Crystal record: InSb3SeTe5 (Cm)

InSb3SeTe5 was built from BiSb3SeTe5 (Cm; itself made from Sb2Te3 by substitution) by replacing Bi by In.

How was it computed?
Structure relaxed by PBE+D3(BJ) in the program VASP.

Computing times, on virtual CPUs of a shared server
Method | k-points | One run
PBE+D3(BJ) (VASP) | 8×8×3 | 3 min on 8 CPUs
r2SCAN+D3(BJ) (VASP) | 8×8×3 | 5.9 min on 12 CPUs
One run is the wall time to compute the 10-atom cell from scratch, at fixed geometry with those k-points, plus any analysis of its bands, orbitals and charges, which differs between methods.

The density of states is a broadened average over interpolated bands, and can be 20% or more from the value at the Fermi level itself. The orbitals' densities at the program's own Fermi level add up to more than the PBE+D3(BJ) density of states. Two such values in three are over 10% too low, and some by half.

Where are the atoms?
The crystal is monoclinic, Cm (No. 8), with a = 15.405 Å, b = 4.279 Å, c = 9.029 Å, β = 90.1°. Its sites are Se 2a (0.3608, 0, 0.980); Sb 2a (0.0347, 0, 0.199), 2a (0.9575, 0, 0.823), 2a (0.2296, 0, 0.792); Te 2a (0.1808, 0, 0.383), 2a (0.8204, 0, 0.609), 2a (0.5503, 0, 0.644), 2a (0.4456, 0, 0.375), 2a (0.6333, 0, 0.983); In 2a (0.7870, 0, 0.212).

What does the calculation predict?
Method | Formation energy (eV/atom) | Volume per atom (Å³) | Density of states at E_F (states/eV per atom)
PBE+D3(BJ) | −0.115 | 29.76 | 0.21

It has no band gap in PBE+D3(BJ).